Relaxed structures: TaS2

In TaS2, one Ta atom in 9 was replaced by Ga or Ge. All runs used one cell of 27 atoms, in which the atoms and the lattice relaxed.

Ga substituting for Ta in TaS2 (P-3m1), 1 in 9, relaxed in r2SCAN+D3(BJ):
{"group": "R-3m", "cell": {"a": 10.203, "c": 17.528}, "sites": [["Ga", "3a", 0, 0, 0], ["S", "18h", 0.1086, 0.5543, 0.7477], ["S", "18h", 0.1101, 0.2203, 0.7516], ["S", "18h", 0.1108, 0.2216, 0.421], ["Ta", "6c", 0, 0, 0.335], ["Ta", "18f", 0, 0.3391, 0]]}

Ga substituting for Ta in TaS2 (P-3m1), 1 in 9, relaxed in rVV10:
{"group": "R-3m", "cell": {"a": 10.357, "c": 17.574}, "sites": [["Ga", "3a", 0, 0, 0], ["S", "18h", 0.106, 0.553, 0.7485], ["S", "18h", 0.1101, 0.2203, 0.7525], ["S", "18h", 0.1105, 0.2211, 0.422], ["Ta", "6c", 0, 0, 0.3348], ["Ta", "18f", 0, 0.3399, 0]]}

Ga substituting for Ta in TaS2 (P-3m1), 1 in 9, relaxed in HSE06+D3(BJ):
{"group": "R-3m", "cell": {"a": 10.035, "c": 16.879}, "sites": [["Ga", "3a", 0, 0, 0], ["S", "18h", 0.1088, 0.5544, 0.7513], ["S", "18h", 0.1102, 0.2205, 0.7555], ["S", "18h", 0.1107, 0.2214, 0.4256], ["Ta", "6c", 0, 0, 0.3351], ["Ta", "18f", 0, 0.3404, 0]]}

Ge substituting for Ta in TaS2 (P-3m1), 1 in 9, relaxed in r2SCAN+D3(BJ):
{"group": "R-3m", "cell": {"a": 10.211, "c": 17.515}, "sites": [["Ge", "3a", 0, 0, 0], ["S", "18h", 0.1077, 0.5539, 0.7461], ["S", "18h", 0.11, 0.22, 0.4222], ["S", "18h", 0.11, 0.2201, 0.7515], ["Ta", "6c", 0, 0, 0.3351], ["Ta", "18f", 0, 0.3438, 0]]}

Ge substituting for Ta in TaS2 (P-3m1), 1 in 9, relaxed in rVV10:
{"group": "R-3m", "cell": {"a": 10.376, "c": 17.555}, "sites": [["Ge", "3a", 0, 0, 0], ["S", "18h", 0.1033, 0.5516, 0.7484], ["S", "18h", 0.11, 0.22, 0.4223], ["S", "18h", 0.1104, 0.2208, 0.7526], ["Ta", "6c", 0, 0, 0.3342], ["Ta", "18f", 0, 0.3418, 0]]}

Ge substituting for Ta in TaS2 (P-3m1), 1 in 9, relaxed in HSE06+D3(BJ):
{"group": "R-3m", "cell": {"a": 10.041, "c": 16.842}, "sites": [["Ge", "3a", 0, 0, 0], ["S", "18h", 0.1091, 0.5546, 0.749], ["S", "18h", 0.1097, 0.2194, 0.4273], ["S", "18h", 0.11, 0.22, 0.7555], ["Ta", "6c", 0, 0, 0.3354], ["Ta", "18f", 0, 0.3463, 0]]}
